Tetragonal Pr3CrCu2 from first principles

The starting structure is that of Zr3Cu2Zn (Fd-3m), with Zr replaced by Pr, and Zn replaced by Cr.

VASP relaxed the atoms and the lattice in PBE, with PBE PAW potentials (Cr_pv, Cu, Pr_3), a 520 eV cutoff, Gaussian smearing of 0.1 eV and 4×4×4 k-points along the computed cell's own vectors. The spins are collinear and spin–orbit coupling is left out, so no moment has an orbital part. An atom's moment is the part within a sphere round it, so the atoms' moments needn't add up to the cell's. In a test, such moments on V to Ni lay typically 0.2 to 0.4 μB from measured ordered moments. In a test, a search of spin orders like the one below ended with antiparallel spins for three in four known antiferromagnets, and with parallel ones for seven in eight ferromagnets.

Computing times, on virtual CPUs of a shared Intel Xeon server
Method | k-points | Work | Runs | Total CPU time
PBE (VASP) | 4×4×4 | 1 cell of 24 atoms, relaxed | 7 | 12 h
A total includes any relaxation, mostly from another method's geometry, and further runs for band edges, spin states, other properties or references, whose cells and meshes can differ.

The 4f electrons of Pr are frozen in the core, as in Pr³⁺, so no computed moment includes theirs. By Hund's rules the free ion has 3.2 μB, from spin and orbit together, and a crystal's field can lower that. The PBE formation energy is against the pure elements, each relaxed by the same method, and has no fitted corrections. In a test on known compounds, such values lay typically 0.05 eV per atom from measured enthalpies, and over 0.18 in one case of ten.

The crystal is tetragonal (I41/amd). Its 24-atom cell in extended XYZ format, in Å:
24
Lattice="0 6.6065 6.5145 6.6065 0 6.5145 6.6065 6.6065 0" pbc="T T T"
Cr 1.652 4.955 4.886
Cr 4.955 1.652 4.886
Cr 4.955 4.955 1.629
Cr 1.652 1.652 1.629
Cu 12.25 7.569 7.44
Cu 7.569 12.25 7.44
Cu 7.569 7.569 12.103
Cu 12.25 12.25 12.103
Cu 4.266 2.34 2.332
Cu 2.34 4.266 2.332
Cu 2.34 2.34 4.183
Cu 4.266 4.266 4.183
Pr 6.607 6.607 3.828
Pr 6.607 6.607 9.201
Pr 6.607 3.962 6.514
Pr 6.607 9.251 6.514
Pr 3.962 6.607 6.514
Pr 9.251 6.607 6.514
Pr 9.91 9.91 12.458
Pr 9.91 9.91 7.085
Pr 9.91 12.554 9.772
Pr 9.91 7.266 9.772
Pr 12.554 9.91 9.772
Pr 7.266 9.91 9.772

Spin moments in μB, without the 4f electrons of Pr, in the same order of atoms:
PBE: 3.46 3.46 −3.46 −3.46 −0.01 −0.01 0.01 0.01 −0.01 −0.01 0.01 0.01 0.10 −0.10 0.00 0.00 0.00 0.00 0.10 −0.10 0.00 0.00 0.00 0.00

Property | Method and value
Net spin moment of the 24-atom cell, without the 4f electrons of Pr | PBE gives 0.00 μB
Formation energy | PBE gives 0.136 eV/atom
Volume | PBE gives 23.69 Å³ per atom

In PBE the state given has antiparallel spins that cancel, and no gap or one of under 0.1 eV. Its spins started with sizes of 3 μB on Cr. The crystal was first relaxed from a start with parallel spins, and two other patterns of signs were then tried at that geometry. The lower lay 53 meV per atom of Cr below the first state, so it was relaxed in its turn and is the one given. The first had parallel spins, with a net moment of 13.44 μB for this cell. An order that wasn't tried may lie lower. The relaxation kept the symmetry of the atoms and their starting spins. Any distortions of under 0.02 Å were then averaged out. The crystal started in the space group Fd-3m and ended in I41/amd. That change may belong to this one state at 0 K, and need not be seen in a sample.

As the formation energy is positive, the crystal is unstable against its elements in this method.